Relaxed structures: Mn2Fe2Pd3

Shear strain was applied to Mn2Fe2Pd3 between [100] and [010]. The strain is the decrease of the right angle between them, in hundredths of a radian. Indices refer to the conventional cell of the ordered crystal (Imm2). Only the atoms relaxed in the strained cells.

Mn2Fe2Pd3 (Imm2), +2.25% shear strain between [100] and [010], spin-polarized, relaxed in PBEsol (doubtful):
{"group": "C2", "cell": {"a": 4.375, "b": 18.941, "c": 2.64, "beta": 125.81}, "sites": [["Fe", "2a", 0, 0.2864, 0], ["Fe", "2a", 0, 0.4179, 0], ["Mn", "2a", 0, 0.7282, 0], ["Mn", "2a", 0, 0.8535, 0], ["Pd", "2a", 0, 0.1533, 0], ["Pd", "2a", 0, 0.5711, 0], ["Pd", "2a", 0, 0.9895, 0]]}

Mn2Fe2Pd3 (Imm2), +2.25% shear strain between [100] and [010], spin-polarized, relaxed in r2SCAN (doubtful):
{"group": "C2", "cell": {"a": 4.698, "b": 18.716, "c": 2.745, "beta": 124.45}, "sites": [["Fe", "2a", 0, 0.2925, 0], ["Fe", "2a", 0, 0.4276, 0], ["Mn", "2a", 0, 0.7136, 0], ["Mn", "2a", 0, 0.855, 0], ["Pd", "2a", 0, 0.1498, 0], ["Pd", "2a", 0, 0.5696, 0], ["Pd", "2a", 0, 0.9919, 0]]}

Mn2Fe2Pd3 (Imm2), +4.5% shear strain between [100] and [010], spin-polarized, relaxed in PBEsol (doubtful):
{"group": "C2", "cell": {"a": 4.327, "b": 18.941, "c": 2.64, "beta": 124.98}, "sites": [["Fe", "2b", 0, 0.2865, 0.5], ["Fe", "2b", 0, 0.4178, 0.5], ["Mn", "2b", 0, 0.7283, 0.5], ["Mn", "2b", 0, 0.8535, 0.5], ["Pd", "2b", 0, 0.1534, 0.5], ["Pd", "2b", 0, 0.5711, 0.5], ["Pd", "2b", 0, 0.9895, 0.5]]}

Mn2Fe2Pd3 (Imm2), +4.5% shear strain between [100] and [010], spin-polarized, relaxed in r2SCAN (doubtful):
{"group": "C2", "cell": {"a": 4.647, "b": 18.716, "c": 2.745, "beta": 123.58}, "sites": [["Fe", "2a", 0, 0.2925, 0], ["Fe", "2a", 0, 0.4275, 0], ["Mn", "2a", 0, 0.7136, 0], ["Mn", "2a", 0, 0.855, 0], ["Pd", "2a", 0, 0.1498, 0], ["Pd", "2a", 0, 0.5696, 0], ["Pd", "2a", 0, 0.9919, 0]]}

Mn2Fe2Pd3 (Imm2), +6.75% shear strain between [100] and [010], spin-polarized, relaxed in PBEsol (doubtful):
{"group": "C2", "cell": {"a": 4.28, "b": 18.941, "c": 2.641, "beta": 124.14}, "sites": [["Fe", "2b", 0, 0.2866, 0.5], ["Fe", "2b", 0, 0.4175, 0.5], ["Mn", "2b", 0, 0.7284, 0.5], ["Mn", "2b", 0, 0.8535, 0.5], ["Pd", "2b", 0, 0.1535, 0.5], ["Pd", "2b", 0, 0.5711, 0.5], ["Pd", "2b", 0, 0.9894, 0.5]]}

Mn2Fe2Pd3 (Imm2), +6.75% shear strain between [100] and [010], spin-polarized, relaxed in r2SCAN (doubtful):
{"group": "C2", "cell": {"a": 4.597, "b": 18.716, "c": 2.746, "beta": 122.71}, "sites": [["Fe", "2b", 0, 0.2925, 0.5], ["Fe", "2b", 0, 0.4275, 0.5], ["Mn", "2b", 0, 0.7137, 0.5], ["Mn", "2b", 0, 0.855, 0.5], ["Pd", "2b", 0, 0.1499, 0.5], ["Pd", "2b", 0, 0.5696, 0.5], ["Pd", "2b", 0, 0.9919, 0.5]]}
